Computed properties of SrSnS2 (P4/mmm)

SrSnS2 was built from CaSnS2 (P21/m) by relaxing it anew from a structure of space group P4/mmm, then replacing Ca by Sr.

How was it computed?
Structure relaxed by r2SCAN in our DFT code. Relaxed separately: the hybrid HSE06 (our DFT code) and PBEsol (GPAW).

Computing times, on virtual CPUs of a shared AMD EPYC server
Method | k-points | One run
r2SCAN (our DFT code) | 9×9×6 | 30 s on 1 CPU
r2SCAN (VASP) | 9×9×6 | not given
PBEsol (GPAW) | 9×9×6 | not given
TASK (VASP) | 9×9×6 | not given
SCAN (VASP) | 9×9×6 | not given
HSE06 (our DFT code) | 9×9×6 | 44 s on 4 CPUs
HSEsol (VASP) | 8×8×6 | not given
RPA@r2SCAN (VASP) | n/a | not given
One run is the wall time to compute the 4-atom cell from scratch, at fixed geometry with those k-points, plus any analysis of its bands, orbitals and charges, which differs between methods. HSEsol (VASP) takes its exact exchange from every second k-point along each axis. The RPA's time for a cell covers about twenty starts of its program, on the primitive cell and several k-meshes, which count as one run.

A machine-learned potential finds that this structure, once disturbed, distorts and gains at least 23 meV per atom. The formation energy's elemental references include the S8 molecule.

Where are the atoms?
The crystal is tetragonal (P4/mmm). Its primitive cell in POSCAR format:
SrSnS2
1.0
-4.1971 0 0
0 -4.1971 0
0 0 5.9324
S Sr Sn
2 1 1
Direct
0 0 0.5
0.5 0.5 0
0 0 0
0.5 0.5 0.5

Sr has 6 S at 2.97 Å; Sn has 6 S at 2.97 Å.

What is known of its stability?
At 0 K, r2SCAN finds it unstable, with imaginary vibration at the zone centre (down to 137i cm⁻¹). The RPA's numerical error is about 5 meV per atom in a crystal with a clear gap and 15 in one without, or at times three times that, so it doesn't resolve smaller differences. In RPA@r2SCAN (VASP), at the r2SCAN geometry, this crystal's formation energy from the elements is −1.512 eV/atom.

What does the calculation predict?
Property | r2SCAN | HSE06 | PBEsol
Band gap (eV) | 0.16 | 0.32 | 0.00
Formation energy (eV/atom) | −1.451 | −1.348 | −1.334
Volume per atom (Å³) | 26.13 | 26.05 | 25.22
Bulk modulus (GPa) | n/a | 55 | 58
Harmonic-mean electron mass (m_e) | n/a | 0.094 | n/a
Harmonic-mean hole mass (m_e) | n/a | 0.06 | n/a

The r2SCAN gap is so narrow that the bands may be crossed or inverted. TASK in the program VASP disagrees on the band gap, giving 0.62 eV.